Relaxed structures: Sn2BiSbSe2S3

In Sn2BiSbSe2S3, every Sb atom was replaced by Sc, Ga, As or In. Each began in the structure of Sn2BiSbSe2S3, and the atoms and the lattice relaxed within its symmetry.

Sn2BiSbSe2S3 (Cm), relaxed in PBEsol (GPAW):
{"group": "Cm", "cell": {"a": 12.806, "b": 5.741, "c": 9.048, "beta": 134.81}, "sites": [["Bi", "2a", 0.1945, 0.5, 0.5921], ["S", "2a", 0.0022, 0, 0.9931], ["S", "2a", 0.0788, 0.5, 0.7733], ["S", "2a", 0.407, 0, 0.2126], ["Sb", "2a", 0.3159, 0, 0.409], ["Se", "2a", 0.1963, 0, 0.5825], ["Se", "2a", 0.3069, 0.5, 0.4028], ["Sn", "2a", 0.1083, 0, 0.829], ["Sn", "2a", 0.4902, 0, 0.0057]]}

Sn2BiSbSe2S3 (Cm), relaxed in LDA (VASP):
{"group": "Cm", "cell": {"a": 12.713, "b": 5.708, "c": 8.977, "beta": 134.84}, "sites": [["Bi", "2a", 0.1958, 0.5, 0.5952], ["S", "2a", 0.0026, 0, 0.9951], ["S", "2a", 0.0801, 0.5, 0.7764], ["S", "2a", 0.4055, 0, 0.2105], ["Sb", "2a", 0.3141, 0, 0.4063], ["Se", "2a", 0.194, 0, 0.5811], ["Se", "2a", 0.3067, 0.5, 0.4014], ["Sn", "2a", 0.1097, 0, 0.8286], ["Sn", "2a", 0.4914, 0, 0.0055]]}

Sn2BiSbSe2S3 (Cm), relaxed in SG4 (VASP):
{"group": "Cm", "cell": {"a": 12.754, "b": 5.73, "c": 9.012, "beta": 134.81}, "sites": [["Bi", "2a", 0.1962, 0.5, 0.5937], ["S", "2a", 0.0019, 0, 0.9944], ["S", "2a", 0.0795, 0.5, 0.7754], ["S", "2a", 0.4068, 0, 0.2133], ["Sb", "2a", 0.3159, 0, 0.4083], ["Se", "2a", 0.1939, 0, 0.5799], ["Se", "2a", 0.3073, 0.5, 0.402], ["Sn", "2a", 0.1088, 0, 0.829], ["Sn", "2a", 0.4898, 0, 0.0038]]}

Sn2BiAsSe2S3 (Cm), relaxed in LDA (VASP):
{"group": "Cm", "cell": {"a": 12.48, "b": 5.647, "c": 8.824, "beta": 134.63}, "sites": [["As", "2a", 0.3247, 0, 0.4303], ["Bi", "2a", 0.2006, 0.5, 0.5926], ["S", "2a", 0.0032, 0, 0.9985], ["S", "2a", 0.0682, 0.5, 0.7631], ["S", "2a", 0.3994, 0, 0.2085], ["Se", "2a", 0.1929, 0, 0.5631], ["Se", "2a", 0.3069, 0.5, 0.3959], ["Sn", "2a", 0.1119, 0, 0.8337], ["Sn", "2a", 0.4922, 0, 0.0143]]}

Sn2BiAsSe2S3 (Cm), relaxed in SG4 (VASP):
{"group": "Cm", "cell": {"a": 12.514, "b": 5.666, "c": 8.886, "beta": 134.65}, "sites": [["As", "2a", 0.3263, 0, 0.4337], ["Bi", "2a", 0.201, 0.5, 0.5915], ["S", "2a", 0.0017, 0, 0.9958], ["S", "2a", 0.0683, 0.5, 0.763], ["S", "2a", 0.4, 0, 0.209], ["Se", "2a", 0.1928, 0, 0.5609], ["Se", "2a", 0.3072, 0.5, 0.397], ["Sn", "2a", 0.1118, 0, 0.8347], ["Sn", "2a", 0.4909, 0, 0.0143]]}

Sn2BiAsSe2S3 (Cm), relaxed in r2SCAN (VASP):
{"group": "Cm", "cell": {"a": 12.736, "b": 5.767, "c": 8.964, "beta": 131.74}, "sites": [["As", "2a", 0.3681, 0.5, 0.5367], ["Bi", "2a", 0.112, 0, 0.4165], ["S", "2a", 0.0219, 0, 0.0328], ["S", "2a", 0.2112, 0, 0.8119], ["S", "2a", 0.3122, 0.5, 0.2406], ["Se", "2a", 0.1392, 0.5, 0.4465], ["Se", "2a", 0.3958, 0, 0.5921], ["Sn", "2a", 0.2696, 0, 0.1521], ["Sn", "2a", 0.47, 0, 0.9708]]}

Sn2BiInSe2S3 (Cm), relaxed in PBEsol (GPAW):
{"group": "Cm", "cell": {"a": 12.696, "b": 5.731, "c": 8.942, "beta": 134.05}, "sites": [["Bi", "2a", 0.1808, 0.5, 0.7769], ["In", "2a", 0.3025, 0, 0.2211], ["S", "2a", 0.0267, 0, 0.0289], ["S", "2a", 0.0662, 0.5, 0.3698], ["S", "2a", 0.4065, 0, 0.596], ["Se", "2a", 0.2094, 0, 0.8293], ["Se", "2a", 0.3088, 0.5, 0.1993], ["Sn", "2a", 0.1013, 0, 0.3867], ["Sn", "2a", 0.4978, 0, 0.9919]]}

Sn2BiGaSe2S3 (Cm), held on the lattice of Sn2BiSbSe2S3, relaxed in PBEsol (GPAW):
{"group": "Cm", "cell": {"a": 12.808, "b": 5.741, "c": 9.049, "beta": 134.82}, "sites": [["Bi", "2a", 0.204, 0.5, 0.5888], ["Ga", "2a", 0.3508, 0, 0.4648], ["S", "2a", 0.0846, 0.5, 0.808], ["S", "2a", 0.3773, 0, 0.2419], ["S", "2a", 0.4896, 0.5, 0.9594], ["Se", "2a", 0.1843, 0, 0.5062], ["Se", "2a", 0.2906, 0.5, 0.3901], ["Sn", "2a", 0.1284, 0, 0.8487], ["Sn", "2a", 0.4904, 0, 0.9919]]}
